Computed properties of Ca2AgBiS4 (P2/m)

This crystal was built from Ca2AgBiSe4 (P2/m) by replacing Se by S.

r2SCAN: meta-GGA DFT (VASP), gave the structure
HSE06: hybrid DFT (VASP), at the r2SCAN geometry
PBEsol: plane-wave DFT (GPAW), relaxed for itself
PET-MAD-S 1.6: machine-learned potential, relaxed for itself

Computing times, on virtual CPUs of a shared Intel Xeon server
Method | k-points | One run
r2SCAN (VASP) | 4×6×4 | not given
PBEsol (GPAW) | 4×6×4 | 3.2 min on 2 CPUs
HSE06 (VASP) | 2×4×2 | not given
sX-LDA (VASP) | 2×4×2 | not given
PET-MAD-S 1.6 | n/a | under 1 s on 1 CPU
One run is the wall time to compute the 8-atom cell from scratch, at fixed geometry with those k-points, plus any analysis of its bands, orbitals and charges, which differs between methods.

A machine-learned potential finds that this structure, once disturbed, distorts and gains at least 6 meV per atom. Spin-orbit coupling is left out of the properties listed below, though the crystal holds Bi. The formation energy's elemental references include the S8 molecule.

The crystal is monoclinic, P2/m (No. 10), with a = 6.907 Å, b = 4.043 Å, c = 6.975 Å, β = 109.5°. Its sites are Ca 1e (1/2, 1/2, 0), 1g (1/2, 0, 1/2); S 2m (0.251, 0, 0.747), 2n (0.249, 1/2, 0.253); Ag 1a (0, 0, 0); Bi 1f (0, 1/2, 1/2). Ca has 6 S at 2.81 to 2.86 Å; Ag has 6 S at 2.85 to 2.86 Å; Bi has 6 S at 2.81 to 2.84 Å.

Property | r2SCAN | HSE06 | PBEsol | PET-MAD-S 1.6
Band gap (eV) | 1.49 | 2.08 | 1.01 | n/a
Formation energy (eV/atom) | −1.324 | n/a | −1.171 | −1.357
Volume per atom (Å³) | 22.95 | n/a | 22.15 | 23.03
Bulk modulus (GPa) | 65 | n/a | n/a | 62
Harmonic-mean hole mass (m_e) | 0.59 | n/a | 0.50 | n/a
Shear modulus (GPa) | 31 | n/a | n/a | 28
Debye temperature from elasticity (K) | 296 | n/a | n/a | 283

In r2SCAN the gap is nearly direct; the valence edge is mainly S p and Ag d.

At 0 K, PET-MAD-S 1.6 finds no imaginary vibration in a supercell of 64 atoms.